Relaxed structures: Sc2InN3

Biaxial strain was applied to Sc2InN3 in the (010) plane. Positive strain is tensile. The atoms and the rest of the lattice relaxed, so that the only stress is the imposed one.

Sc2InN3 (Immm), relaxed in r2SCAN (VASP):
{"group": "Immm", "cell": {"a": 3.238, "b": 4.567, "c": 9.643}, "sites": [["In", "2a", 0, 0, 0], ["N", "2d", 0, 0.5, 0], ["N", "4j", 0, 0.5, 0.3253], ["Sc", "4i", 0, 0, 0.3329]]}

Sc2InN3 (Immm), -1.6% biaxial strain in the (010) plane, relaxed in r2SCAN (VASP):
{"group": "Immm", "cell": {"a": 3.186, "b": 4.625, "c": 9.489}, "sites": [["In", "2a", 0, 0, 0], ["N", "2d", 0, 0.5, 0], ["N", "4j", 0, 0.5, 0.326], ["Sc", "4i", 0, 0, 0.3332]]}

Sc2InN3 (Immm), -1.6% biaxial strain in the (010) plane, relaxed in PBEsol (VASP):
{"group": "Immm", "cell": {"a": 3.168, "b": 4.596, "c": 9.426}, "sites": [["In", "2a", 0, 0, 0], ["N", "2d", 0, 0.5, 0], ["N", "4j", 0, 0.5, 0.3249], ["Sc", "4i", 0, 0, 0.3332]]}

Sc2InN3 (Immm), -0.8% biaxial strain in the (010) plane, relaxed in r2SCAN (VASP):
{"group": "Immm", "cell": {"a": 3.212, "b": 4.596, "c": 9.566}, "sites": [["In", "2a", 0, 0, 0], ["N", "2d", 0, 0.5, 0], ["N", "4j", 0, 0.5, 0.3257], ["Sc", "4i", 0, 0, 0.333]]}

Sc2InN3 (Immm), -0.8% biaxial strain in the (010) plane, relaxed in PBEsol (VASP):
{"group": "Immm", "cell": {"a": 3.194, "b": 4.567, "c": 9.502}, "sites": [["In", "2a", 0, 0, 0], ["N", "2d", 0, 0.5, 0], ["N", "4j", 0, 0.5, 0.3245], ["Sc", "4i", 0, 0, 0.333]]}

Sc2InN3 (Immm), +0.8% biaxial strain in the (010) plane, relaxed in r2SCAN (VASP):
{"group": "Immm", "cell": {"a": 3.264, "b": 4.54, "c": 9.72}, "sites": [["In", "2a", 0, 0, 0], ["N", "2d", 0, 0.5, 0], ["N", "4j", 0, 0.5, 0.325], ["Sc", "4i", 0, 0, 0.3327]]}

Sc2InN3 (Immm), +0.8% biaxial strain in the (010) plane, relaxed in PBEsol (VASP):
{"group": "Immm", "cell": {"a": 3.246, "b": 4.513, "c": 9.656}, "sites": [["In", "2a", 0, 0, 0], ["N", "2d", 0, 0.5, 0], ["N", "4j", 0, 0.5, 0.3237], ["Sc", "4i", 0, 0, 0.3327]]}

Sc2InN3 (Immm), +1.6% biaxial strain in the (010) plane, relaxed in r2SCAN (VASP):
{"group": "Immm", "cell": {"a": 3.29, "b": 4.515, "c": 9.797}, "sites": [["In", "2a", 0, 0, 0], ["N", "2d", 0, 0.5, 0], ["N", "4j", 0, 0.5, 0.3246], ["Sc", "4i", 0, 0, 0.3325]]}

Sc2InN3 (Immm), +1.6% biaxial strain in the (010) plane, relaxed in PBEsol (VASP):
{"group": "Immm", "cell": {"a": 3.272, "b": 4.488, "c": 9.732}, "sites": [["In", "2a", 0, 0, 0], ["N", "2d", 0, 0.5, 0], ["N", "4j", 0, 0.5, 0.3233], ["Sc", "4i", 0, 0, 0.3324]]}

Sc2InN3 (Immm), +1.6% biaxial strain in the (010) plane, other dimensions held, relaxed in r2SCAN (VASP):
{"group": "Immm", "cell": {"a": 3.29, "b": 4.568, "c": 9.797}, "sites": [["In", "2a", 0, 0, 0], ["N", "2d", 0, 0.5, 0], ["N", "4j", 0, 0.5, 0.3249], ["Sc", "4i", 0, 0, 0.3326]]}

Sc2InN3 (Immm), +1.6% biaxial strain in the (010) plane, other dimensions held, relaxed in PBEsol (VASP):
{"group": "Immm", "cell": {"a": 3.272, "b": 4.539, "c": 9.732}, "sites": [["In", "2a", 0, 0, 0], ["N", "2d", 0, 0.5, 0], ["N", "4j", 0, 0.5, 0.3236], ["Sc", "4i", 0, 0, 0.3325]]}
